Trigonal In3GaH12 from first principles

This crystal was modelled from AlH3 (Fd-3m) by replacing 25% of the Al by Ga in an ordered pattern, then replacing Al by In.

Method
The geometry is from r2SCAN (VASP, 520 eV cutoff) under symmetry constraints. Single-point runs followed with the hybrid HSE06@PBE (GPAW). Values from PBEsol (VASP) and the machine-learned potential SevenNet-0 follow a separate relaxation.

Computing times, on virtual CPUs of a shared Intel Xeon server
Method | k-points | One run
r2SCAN (VASP) | 5×5×5 | not given
r2SCAN (GPAW) | 5×5×5 | 5.3 min on 8 CPUs
PBEsol (VASP) | 5×5×5 | not given
SCAN (GPAW) | 5×5×5 | 9 min on 6 CPUs
HSE06@PBE (GPAW) | 3×3×3 | 2 min on 2 CPUs
SevenNet-0 | n/a | under 1 s on 1 CPU
One run is the wall time to compute the 16-atom cell from scratch, at fixed geometry with those k-points, plus any analysis of its bands, orbitals and charges, which differs between methods.

Structure
Trigonal, R-3m (No. 166, hexagonal axes), with a = 7.191 Å, c = 16.699 Å
H 18h (0.2300, 0.1150, 0.0584), 18h (0.1253, 0.2507, 0.1925)
Ga 3a (0, 0, 0)
In 9d (0, 1/2, 1/2)

In has 6 H at 1.92 Å; Ga has 6 H at 1.73 Å.

Stability
At 0 K, PBEsol finds no imaginary vibration at the zone centre. In r2SCAN it is unstable against its elements.

Properties
Band gap (eV): r2SCAN gives 0.87, HSE06@PBE gives 1.21, PBEsol gives 0.28
Formation energy (eV/atom): r2SCAN gives 0.258, PBEsol gives 0.268, SevenNet-0 gives 0.223
Volume per atom (Å³): r2SCAN gives 15.58, PBEsol gives 15.55, SevenNet-0 gives 15.23
Bulk modulus (GPa): r2SCAN gives 30, PBEsol gives 27, SevenNet-0 gives 21
Harmonic-mean electron mass (m_e): r2SCAN gives 0.276
Harmonic-mean hole mass (m_e): r2SCAN gives 0.39
Shear modulus (GPa): r2SCAN gives 24, PBEsol gives 22, SevenNet-0 gives 15
Debye temperature from elasticity (K): r2SCAN gives 383, PBEsol gives 367, SevenNet-0 gives 301
Highest TO phonon at Γ (cm⁻¹): PBEsol gives 1633, SevenNet-0 gives 1369

In r2SCAN the gap is indirect; the valence edge is mainly H s and In d.